Relaxed structures: Pd5InAs

In Pd5InAs, every In atom was replaced by Cd or Sn. Each began in the structure of Pd5InAs, and the atoms and the lattice relaxed within its symmetry.

Pd5InAs (P4/mmm), relaxed in r2SCAN (our DFT code):
{"group": "P4/mmm", "cell": {"a": 4.013, "c": 7.023}, "sites": [["As", "1b", 0, 0, 0.5], ["In", "1c", 0.5, 0.5, 0], ["Pd", "1a", 0, 0, 0], ["Pd", "4i", 0, 0.5, 0.2879]]}

Pd5InAs (P4/mmm), relaxed in rVV10 (VASP):
{"group": "P4/mmm", "cell": {"a": 4.088, "c": 7.166}, "sites": [["As", "1b", 0, 0, 0.5], ["In", "1c", 0.5, 0.5, 0], ["Pd", "1a", 0, 0, 0], ["Pd", "4i", 0, 0.5, 0.287]]}

Pd5InAs (P4/mmm), relaxed in MS-PBEl (VASP):
{"group": "P4/mmm", "cell": {"a": 3.999, "c": 7.002}, "sites": [["As", "1b", 0, 0, 0.5], ["In", "1c", 0.5, 0.5, 0], ["Pd", "1a", 0, 0, 0], ["Pd", "4i", 0, 0.5, 0.2892]]}

Pd5InAs (P4/mmm), relaxed in r2SCAN+D3(BJ)-ATM (our DFT code):
{"group": "P4/mmm", "cell": {"a": 4.001, "c": 7.001}, "sites": [["As", "1b", 0, 0, 0.5], ["In", "1c", 0.5, 0.5, 0], ["Pd", "1a", 0, 0, 0], ["Pd", "4i", 0, 0.5, 0.288]]}

Pd5CdAs (P4/mmm), relaxed in rVV10 (VASP):
{"group": "P4/mmm", "cell": {"a": 4.079, "c": 7.189}, "sites": [["As", "1b", 0, 0, 0.5], ["Cd", "1c", 0.5, 0.5, 0], ["Pd", "1a", 0, 0, 0], ["Pd", "4i", 0, 0.5, 0.2886]]}

Pd5CdAs (P4/mmm), relaxed in MS-PBEl (VASP):
{"group": "P4/mmm", "cell": {"a": 3.992, "c": 7.027}, "sites": [["As", "1b", 0, 0, 0.5], ["Cd", "1c", 0.5, 0.5, 0], ["Pd", "1a", 0, 0, 0], ["Pd", "4i", 0, 0.5, 0.291]]}

Pd5SnAs (P4/mmm), relaxed in PBEsol (our DFT code):
{"group": "P4/mmm", "cell": {"a": 3.994, "c": 6.974}, "sites": [["As", "1b", 0, 0, 0.5], ["Pd", "1a", 0, 0, 0], ["Pd", "4i", 0, 0.5, 0.2875], ["Sn", "1c", 0.5, 0.5, 0]]}

Pd5SnAs (P4/mmm), relaxed in rVV10 (VASP):
{"group": "P4/mmm", "cell": {"a": 4.09, "c": 7.205}, "sites": [["As", "1b", 0, 0, 0.5], ["Pd", "1a", 0, 0, 0], ["Pd", "4i", 0, 0.5, 0.2864], ["Sn", "1c", 0.5, 0.5, 0]]}

Pd5SnAs (P4/mmm), relaxed in MS-PBEl (VASP):
{"group": "P4/mmm", "cell": {"a": 4.001, "c": 7.014}, "sites": [["As", "1b", 0, 0, 0.5], ["Pd", "1a", 0, 0, 0], ["Pd", "4i", 0, 0.5, 0.288], ["Sn", "1c", 0.5, 0.5, 0]]}

Pd5SnAs (P4/mmm), relaxed in r2SCAN+D3(BJ)-ATM (our DFT code):
{"group": "P4/mmm", "cell": {"a": 4.015, "c": 6.984}, "sites": [["As", "1b", 0, 0, 0.5], ["Pd", "1a", 0, 0, 0], ["Pd", "4i", 0, 0.5, 0.2872], ["Sn", "1c", 0.5, 0.5, 0]]}

Pd5CdAs (P4/mmm), held on the lattice of Pd5InAs, relaxed in r2SCAN (our DFT code):
{"group": "P4/mmm", "cell": {"a": 4.013, "c": 7.023}, "sites": [["As", "1b", 0, 0, 0.5], ["Cd", "1c", 0.5, 0.5, 0], ["Pd", "1a", 0, 0, 0], ["Pd", "4i", 0, 0.5, 0.2895]]}

Pd5CdAs (P4/mmm), held on the lattice of Pd5InAs, relaxed in PBEsol (our DFT code):
{"group": "P4/mmm", "cell": {"a": 3.985, "c": 6.967}, "sites": [["As", "1b", 0, 0, 0.5], ["Cd", "1c", 0.5, 0.5, 0], ["Pd", "1a", 0, 0, 0], ["Pd", "4i", 0, 0.5, 0.2893]]}

Pd5CdAs (P4/mmm), held on the lattice of Pd5InAs, relaxed in rVV10 (VASP):
{"group": "P4/mmm", "cell": {"a": 4.088, "c": 7.166}, "sites": [["As", "1b", 0, 0, 0.5], ["Cd", "1c", 0.5, 0.5, 0], ["Pd", "1a", 0, 0, 0], ["Pd", "4i", 0, 0.5, 0.2885]]}

Pd5CdAs (P4/mmm), held on the lattice of Pd5InAs, relaxed in MS-PBEl (VASP):
{"group": "P4/mmm", "cell": {"a": 3.999, "c": 7.001}, "sites": [["As", "1b", 0, 0, 0.5], ["Cd", "1c", 0.5, 0.5, 0], ["Pd", "1a", 0, 0, 0], ["Pd", "4i", 0, 0.5, 0.2909]]}
